Relaxed structures: Al

In pure Al, one Al atom in 36 was replaced by Zn or Ag. All runs used one cell of 36 atoms, in which the atoms and the lattice relaxed.

Al (I4/mmm), relaxed in PBE (VASP):
{"group": "I4/mmm", "cell": {"a": 2.857, "c": 4.039}, "sites": [["Al", "2a", 0, 0, 0]]}

Zn substituting for Al in Al (I4/mmm), 1 in 36, relaxed in PBE (VASP):
{"group": "I4/mmm", "cell": {"a": 12.101, "c": 8.09}, "sites": [["Al", "2b", 0, 0, 0.5], ["Al", "4d", 0, 0.5, 0.25], ["Al", "8h", 0.1663, 0.1663, 0], ["Al", "8h", 0.1669, 0.1669, 0.5], ["Al", "8i", 0, 0.3335, 0], ["Al", "8j", 0, 0.3334, 0.5], ["Al", "16k", "1/6", "1/3", 0.25], ["Al", "16n", 0, 0.1665, 0.2495], ["Zn", "2a", 0, 0, 0]]}

Ag substituting for Al in Al (I4/mmm), 1 in 36, relaxed in PBE (VASP):
{"group": "I4/mmm", "cell": {"a": 12.114, "c": 8.105}, "sites": [["Ag", "2a", 0, 0, 0], ["Al", "2b", 0, 0, 0.5], ["Al", "4d", 0, 0.5, 0.25], ["Al", "8h", 0.1663, 0.1663, 0.5], ["Al", "8h", 0.1677, 0.1677, 0], ["Al", "8i", 0, 0.3339, 0], ["Al", "8j", 0, 0.3343, 0.5], ["Al", "16k", 0.1666, 0.3334, 0.25], ["Al", "16n", 0, 0.1676, 0.2506]]}
